Orthorhombic BaSrCdPBi from first principles

The starting structure is a calculated one from the Open Quantum Materials Database.

We optimised the atoms and lattice with plane-wave HSE06 in our DFT code, keeping the symmetry. We then ran r2SCAN+SOC (our DFT code) on the result. For comparison we relaxed it with r2SCAN (our DFT code) and the machine-learned potential PET-OMat-S.

Computing times, on virtual CPUs of a shared AMD EPYC server
Method | k-points | One run
HSE06 (our DFT code) | 5×3×5 | 1.9 min on 4 CPUs
HSE06 (VASP) | 4×2×4 | not given
r2SCAN (our DFT code) | 5×3×5 | 1.9 min on 1 CPU
r2SCAN+SOC (our DFT code) | 5×3×5 | 1.8 min on 2 CPUs
PET-OMat-S | n/a | under 1 s on 1 CPU
One run is the wall time to compute the 10-atom cell from scratch, at fixed geometry with those k-points, plus any analysis of its bands, orbitals and charges, which differs between methods. Semilocal runs correct the energies, forces and stresses of HSE06 (VASP) for a coarse k-mesh, and a single run's time leaves them out.

The formation energy's elemental references include orthorhombic P.

The crystal is orthorhombic (Cmc21). Its primitive cell in POSCAR format:
BaSrCdPBi
1.0
4.642 0 0
0 0 8.1613
2.321 -8.6776 0
P Sr Cd Ba Bi
2 2 2 2 2
Direct
0.1615 0.1384 0.6771
0.8385 0.6384 0.3229
0.0335 0.8944 0.933
0.9665 0.3944 0.067
0.407 0.7253 0.1859
0.593 0.2253 0.8141
0.2252 0.5017 0.5497
0.7748 0.0017 0.4503
0.425 0.1026 0.1501
0.575 0.6026 0.8499

Property | Method and value
Band gap (eV) | HSE06 gives 0.57, r2SCAN gives 0.37, r2SCAN+SOC gives 0.24
Formation energy (eV/atom) | HSE06 gives −0.967, r2SCAN gives −1.021, PET-OMat-S gives −0.823
Volume per atom (Å³) | HSE06 gives 32.87, r2SCAN gives 32.93, PET-OMat-S gives 33.44
Bulk modulus (GPa) | PET-OMat-S gives 34
Harmonic-mean electron mass (m_e) | r2SCAN gives 0.127
Harmonic-mean hole mass (m_e) | r2SCAN gives 0.27
Shear modulus (GPa) | PET-OMat-S gives 20
Debye temperature from elasticity (K) | PET-OMat-S gives 190
Highest TO phonon at Γ (cm⁻¹) | PET-OMat-S gives 230

In HSE06 the gap is direct; the valence edge is mainly Bi p.

At 0 K, PBEsol in our DFT code finds no imaginary vibration at the zone centre.